Relaxed structures: In2SnSe5

In In2SnSe5, every Se atom was replaced by S or Te. Each began in the structure of In2SnSe5, and the atoms and the lattice relaxed within its symmetry.

In2SnSe5 (P1), relaxed in PBEsol (our DFT code):
8
Lattice="6.5376 -0.0122 0.0107 2.0903 6.2168 -0.0429 2.1562 1.7887 6.2887" pbc="T T T"
In 0.024 0.001 0.004
Se 4.638 1.416 0.889
Se 3.862 5.955 1.885
Se 6.583 4.948 3.111
Sn 9.022 4.779 3.674
Se 3.508 2.382 4.079
In 5.465 3.925 5.183
Se 3.437 5.494 5.999

In2SnSe5 (P1), relaxed in r2SCAN (our DFT code):
8
Lattice="6.6379 0.0305 0.03 2.1629 6.3125 -0.0154 2.2193 1.849 6.437" pbc="T T T"
In 6.621 0.058 0.043
Se 4.735 1.526 0.907
Se 3.882 5.972 1.908
Se 6.779 4.96 3.261
Sn 9.215 4.901 3.791
Se 3.619 2.497 4.279
In 5.597 4.053 5.358
Se 3.553 5.674 6.054

In2SnSe5 (P1), relaxed in HISS (our DFT code):
8
Lattice="6.6112 0.0105 0.013 2.135 6.3458 0.0042 2.1881 1.8798 6.405" pbc="T T T"
In 6.588 0.026 0.02
Se 4.698 1.45 0.878
Se 3.826 5.96 1.899
Se 6.736 5.029 3.283
Sn 9.151 4.929 3.778
Se 3.565 2.579 4.276
In 5.556 4.093 5.337
Se 3.548 5.73 6

In2SnSe5 (P1), relaxed in LDA (CP2K):
8
Lattice="6.471 0.0066 0.0361 2.0863 6.0736 -0.0793 2.1634 1.7064 6.2063" pbc="T T T"
In 0.033 0.006 0.005
Se 4.613 1.468 0.909
Se 3.856 5.834 1.849
Se 6.55 4.81 3.04
Sn 8.959 4.654 3.622
Se 3.508 2.251 3.993
In 5.434 3.792 5.107
Se 3.391 5.314 5.925

In2SnS5 (P1), relaxed in HISS (our DFT code):
8
Lattice="6.3461 0.0454 0.0715 2.0821 6.1646 0.0437 2.1668 1.8548 6.188" pbc="T T T"
In 6.286 0.059 0.098
S 4.519 1.446 0.892
S 3.674 5.654 1.789
S 6.567 4.882 3.301
Sn 8.855 4.83 3.707
S 3.499 2.618 4.246
In 5.402 4.049 5.26
S 3.494 5.666 5.699

In2SnTe5 (P1), relaxed in r2SCAN (our DFT code):
8
Lattice="7.3465 0.1478 -0.2845 2.5093 6.9548 0.1168 2.1645 2.2972 6.3782" pbc="T T T"
Te 1.885 3.967 0.146
Te 5.91 1.859 0.258
Te 4.093 7.067 2.45
Te 6.764 6.099 2.778
Te 3.909 2.911 3.94
Sn 9.629 5.513 4.03
In 5.898 4.66 5.011
In 5.021 8.894 6.312

In2SnTe5 (P1), relaxed in HISS (our DFT code):
8
Lattice="7.4242 0.1465 -0.3441 2.5339 6.8609 0.1088 2.1324 2.2775 6.3333" pbc="T T T"
Te 1.981 3.895 0.12
Te 5.974 1.815 0.21
Te 4.115 7 2.423
Te 6.68 5.994 2.672
Te 3.905 2.891 3.946
Sn 9.731 5.481 3.945
In 5.942 4.59 4.943
In 5.011 8.798 6.263

In2SnTe5 (P1), relaxed in LDA (CP2K):
8
Lattice="7.2012 0.1152 -0.1863 2.4308 6.7891 0.0964 2.1822 2.1927 6.0361" pbc="T T T"
Te 1.762 3.813 0.279
Te 5.788 1.772 0.358
Te 4.014 6.957 2.325
Te 6.767 6.011 2.685
Te 3.843 2.795 3.571
Sn 9.457 5.319 3.878
In 5.794 4.467 4.78
In 4.941 8.571 5.911

In2SnS5 (P1), held on the lattice of In2SnSe5, relaxed in HSE06 (our DFT code):
8
Lattice="6.6455 0.0108 0.0014 2.1462 6.3939 0.0144 2.1881 1.9081 6.4679" pbc="T T T"
In 6.586 0.025 0.019
S 4.621 1.238 0.733
S 3.653 5.842 1.882
S 6.875 5.12 3.523
Sn 9.211 4.998 3.83
S 3.547 2.798 4.5
In 5.616 4.165 5.402
S 3.741 5.894 5.82

In2SnS5 (P1), held on the lattice of In2SnSe5, relaxed in PBEsol (our DFT code):
8
Lattice="6.5377 -0.0123 0.0107 2.0901 6.2172 -0.0429 2.1561 1.7887 6.2887" pbc="T T T"
In 6.511 0.027 0.033
S 4.535 1.218 0.77
S 3.677 5.757 1.809
S 6.707 4.938 3.309
Sn 9.045 4.794 3.681
S 3.486 2.575 4.264
In 5.51 3.963 5.217
S 3.608 5.616 5.752

In2SnS5 (P1), held on the lattice of In2SnSe5, relaxed in r2SCAN (our DFT code):
8
Lattice="6.6361 0.0358 0.0339 2.1674 6.3108 -0.0163 2.2239 1.8476 6.4384" pbc="T T T"
In 6.584 0.071 0.062
S 4.639 1.325 0.781
S 3.705 5.783 1.854
S 6.895 5.006 3.467
Sn 9.236 4.918 3.812
S 3.597 2.682 4.451
In 5.638 4.087 5.378
S 3.734 5.78 5.815

In2SnS5 (P1), held on the lattice of In2SnSe5, relaxed in HISS (our DFT code):
8
Lattice="6.6113 0.0115 0.0149 2.1359 6.3457 0.0045 2.1902 1.8797 6.4065" pbc="T T T"
In 6.55 0.027 0.036
S 4.599 1.234 0.732
S 3.634 5.79 1.852
S 6.856 5.064 3.498
Sn 9.174 4.947 3.799
S 3.538 2.771 4.463
In 5.593 4.122 5.358
S 3.735 5.844 5.75

In2SnS5 (P1), held on the lattice of In2SnSe5, relaxed in LDA (CP2K):
8
Lattice="6.4732 0.0055 0.0339 2.086 6.0787 -0.077 2.1619 1.7105 6.2059" pbc="T T T"
In 6.465 0.063 0.055
S 4.471 1.206 0.802
S 3.691 5.645 1.772
S 6.67 4.846 3.25
Sn 8.985 4.683 3.621
S 3.479 2.447 4.154
In 5.485 3.838 5.138
S 3.571 5.438 5.691
